Relaxed structures: TiCoSi

Films of TiCoSi with (10-10) faces were cut to different thicknesses. Each has the bulk's composition, and bare surfaces. Indices refer to the conventional cell of the ordered crystal (P-62m). The in-plane lattice was held at the bulk's, and all atoms relaxed.

The (10-10) surface of TiCoSi (P-62m), 5.2 Å film, relaxed in PBEsol (VASP):
9
Lattice="3.6807 0 0 0 5.9556 0 0 0 17.4885" pbc="T T F"
Ti 1.84 1.768 6.627
Si 0 5.904 6.885
Co 0 3.65 7.51
Co 0 1.482 8.744
Si 1.84 3.016 8.744
Ti 1.84 5.616 8.744
Co 0 3.65 9.979
Si 0 5.904 10.603
Ti 1.84 1.768 10.861

The (10-10) surface of TiCoSi (P-62m), 10.3 Å film, spin-polarized, relaxed in PBEsol (VASP):
18
Lattice="3.6807 0 0 0 5.9556 0 0 0 22.6462" pbc="T T F"
Ti 1.84 1.892 6.699
Si 0 0.025 6.788
Co 0 3.73 7.602
Ti 1.84 5.556 8.562
Co 0 1.513 8.666
Si 1.84 2.975 8.933
Co 0 3.635 10.091
Si 0 5.899 10.356
Ti 1.84 1.574 11.085
Ti 1.84 4.552 11.562
Si 0 2.921 12.29
Co 0 0.658 12.556
Si 1.84 5.953 13.713
Co 0 4.491 13.98
Ti 1.84 2.578 14.084
Co 0 0.752 15.044
Si 0 3.003 15.858
Ti 1.84 4.87 15.947

The (10-10) surface of TiCoSi (P-62m), 15.5 Å film, relaxed in PBEsol (VASP):
27
Lattice="3.6807 0 0 0 5.9556 0 0 0 27.8039" pbc="T T F"
Ti 1.84 1.91 6.699
Si 0 0.031 6.81
Co 0 3.736 7.589
Ti 1.84 5.596 8.594
Co 0 1.531 8.693
Si 1.84 3.021 8.906
Co 0 3.675 10.063
Si 0 5.923 10.4
Ti 1.84 1.608 11.039
Ti 1.84 4.611 11.623
Si 0 2.933 12.205
Co 0 0.668 12.647
Ti 1.84 2.54 13.902
Co 0 4.468 13.902
Si 1.84 5.886 13.902
Co 0 0.668 15.157
Si 0 2.933 15.599
Ti 1.84 4.611 16.181
Ti 1.84 1.608 16.765
Si 0 5.923 17.404
Co 0 3.675 17.741
Si 1.84 3.021 18.898
Co 0 1.531 19.111
Ti 1.84 5.596 19.21
Co 0 3.736 20.215
Si 0 0.031 20.994
Ti 1.84 1.91 21.104

The (10-10) surface of TiCoSi (P-62m), 20.6 Å film, relaxed in PBEsol (VASP):
36
Lattice="3.6807 0 0 0 5.9556 0 0 0 32.9615" pbc="T T F"
Ti 1.84 1.922 6.7
Si 0 0.042 6.804
Co 0 3.749 7.592
Ti 1.84 5.601 8.586
Co 0 1.541 8.685
Si 1.84 3.026 8.911
Co 0 3.681 10.067
Si 0 5.932 10.389
Ti 1.84 1.612 11.049
Ti 1.84 4.607 11.601
Si 0 2.943 12.219
Co 0 0.68 12.625
Ti 1.84 2.554 13.928
Co 0 4.481 13.919
Si 1.84 5.913 13.856
Co 0 0.692 15.129
Si 0 2.95 15.641
Ti 1.84 4.65 16.117
Ti 1.84 1.672 16.845
Si 0 5.928 17.321
Co 0 3.67 17.832
Co 0 1.504 19.043
Ti 1.84 5.532 19.033
Si 1.84 2.935 19.106
Co 0 3.658 20.337
Si 0 5.921 20.742
Ti 1.84 1.629 21.36
Ti 1.84 4.59 21.913
Si 0 2.954 22.573
Co 0 0.703 22.894
Si 1.84 0.048 24.051
Co 0 4.519 24.276
Ti 1.84 2.623 24.376
Co 0 0.771 25.369
Si 0 3.02 26.157
Ti 1.84 4.9 26.262
